Relaxed structures: AlRhPdZn

In AlRhPdZn, a fraction x of the Pd atoms was replaced by Ni. Every composition used one cell of 12 atoms with 3 of these sites, and the atoms and the lattice relaxed.

AlRhPdZn (Imm2), relaxed in PBEsol (our DFT code):
{"group": "Imm2", "cell": {"a": 4.253, "b": 4.254, "c": 5.941}, "sites": [["Al", "2a", 0, 0, 0], ["Pd", "2b", 0, 0.5, 0.25], ["Rh", "2b", 0, 0.5, 0.7501], ["Zn", "2a", 0, 0, 0.5]]}

AlRhPdZn (Imm2), relaxed in optPBE-vdW (VASP):
{"group": "Imm2", "cell": {"a": 4.332, "b": 4.336, "c": 6.016}, "sites": [["Al", "2a", 0, 0, 0], ["Pd", "2b", 0, 0.5, 0.25], ["Rh", "2b", 0, 0.5, 0.75], ["Zn", "2a", 0, 0, 0.5]]}

Al3Rh3NiPd2Zn3 (Imm2), relaxed in optPBE-vdW (VASP):
{"group": "Imm2", "cell": {"a": 4.292, "b": 12.88, "c": 5.975}, "sites": [["Al", "2a", 0, 0, 0.0094], ["Al", "4d", 0, 0.3368, 0.9951], ["Ni", "2b", 0, 0.5, 0.7505], ["Pd", "4d", 0, 0.1657, 0.75], ["Rh", "2b", 0, 0.5, 0.2483], ["Rh", "4d", 0, 0.1685, 0.2505], ["Zn", "2a", 0, 0, 0.4878], ["Zn", "4d", 0, 0.3377, 0.5064]]}

Al3Rh3NiPd2Zn3 (Imm2), relaxed in r2SCAN (our DFT code):
{"group": "Imm2", "cell": {"a": 4.218, "b": 12.653, "c": 5.947}, "sites": [["Al", "2a", 0, 0, 0.0095], ["Al", "4d", 0, 0.3369, 0.995], ["Ni", "2b", 0, 0.5, 0.7504], ["Pd", "4d", 0, 0.1659, 0.75], ["Rh", "2b", 0, 0.5, 0.2487], ["Rh", "4d", 0, 0.1681, 0.2504], ["Zn", "2a", 0, 0, 0.4885], ["Zn", "4d", 0, 0.3376, 0.5062]]}

Al3Rh3NiPd2Zn3 (Imm2), relaxed in HSE06 (our DFT code):
{"group": "Imm2", "cell": {"a": 4.207, "b": 12.618, "c": 5.993}, "sites": [["Al", "2a", 0, 0, 0.0087], ["Al", "4d", 0, 0.3368, 0.9953], ["Ni", "2b", 0, 0.5, 0.7505], ["Pd", "4d", 0, 0.1661, 0.7499], ["Rh", "2b", 0, 0.5, 0.2487], ["Rh", "4d", 0, 0.1673, 0.2504], ["Zn", "2a", 0, 0, 0.4899], ["Zn", "4d", 0, 0.3373, 0.5055]]}

Al3Rh3NiPd2Zn3 (Imm2), relaxed in HISS (our DFT code):
{"group": "Imm2", "cell": {"a": 4.187, "b": 12.555, "c": 5.989}, "sites": [["Al", "2b", 0, 0.5, 0.9906], ["Al", "4d", 0, 0.1628, 0.0051], ["Ni", "2a", 0, 0, 0.2495], ["Pd", "4d", 0, 0.3339, 0.2501], ["Rh", "2a", 0, 0, 0.7512], ["Rh", "4d", 0, 0.3327, 0.7496], ["Zn", "2b", 0, 0.5, 0.5103], ["Zn", "4d", 0, 0.1626, 0.4944]]}

Al3Rh3Ni2PdZn3 (Imm2), relaxed in r2SCAN (our DFT code):
{"group": "Imm2", "cell": {"a": 4.105, "b": 12.323, "c": 6.115}, "sites": [["Al", "2a", 0, 0, 0.9912], ["Al", "4d", 0, 0.3305, 0.0042], ["Ni", "4d", 0, 0.1676, 0.7502], ["Pd", "2b", 0, 0.5, 0.7499], ["Rh", "2b", 0, 0.5, 0.2508], ["Rh", "4d", 0, 0.1665, 0.2494], ["Zn", "2a", 0, 0, 0.5102], ["Zn", "4d", 0, 0.3301, 0.4952]]}

Al3Rh3Ni2PdZn3 (Imm2), relaxed in HSE06 (our DFT code):
{"group": "Imm2", "cell": {"a": 4.107, "b": 12.336, "c": 6.125}, "sites": [["Al", "2a", 0, 0, 0.0084], ["Al", "4d", 0, 0.3305, 0.996], ["Ni", "4d", 0, 0.1674, 0.2498], ["Pd", "2b", 0, 0.5, 0.2502], ["Rh", "2b", 0, 0.5, 0.7493], ["Rh", "4d", 0, 0.167, 0.7505], ["Zn", "2a", 0, 0, 0.4907], ["Zn", "4d", 0, 0.3304, 0.5044]]}

AlRhNiZn (Imm2), relaxed in PBEsol (our DFT code):
{"group": "Imm2", "cell": {"a": 4.141, "b": 4.143, "c": 5.797}, "sites": [["Al", "2a", 0, 0, 0.9999], ["Ni", "2b", 0, 0.5, 0.25], ["Rh", "2b", 0, 0.5, 0.7501], ["Zn", "2a", 0, 0, 0.5]]}

AlRhNiZn (started in Imm2), relaxed in r2SCAN (our DFT code):
{"group": "I-4m2", "cell": {"a": 4.143, "c": 5.835}, "sites": [["Al", "2b", 0, 0, 0.5], ["Ni", "2d", 0, 0.5, 0.75], ["Rh", "2c", 0, 0.5, 0.25], ["Zn", "2a", 0, 0, 0]]}

AlRhNiZn (Imm2), relaxed in HSE06 (our DFT code):
{"group": "Imm2", "cell": {"a": 4.142, "b": 4.144, "c": 5.851}, "sites": [["Al", "2a", 0, 0, 0], ["Ni", "2b", 0, 0.5, 0.25], ["Rh", "2b", 0, 0.5, 0.75], ["Zn", "2a", 0, 0, 0.5]]}

AlRhNiZn (Imm2), relaxed in HISS (our DFT code):
{"group": "Imm2", "cell": {"a": 4.123, "b": 4.124, "c": 5.83}, "sites": [["Al", "2a", 0, 0, 0], ["Ni", "2b", 0, 0.5, 0.25], ["Rh", "2b", 0, 0.5, 0.75], ["Zn", "2a", 0, 0, 0.5]]}
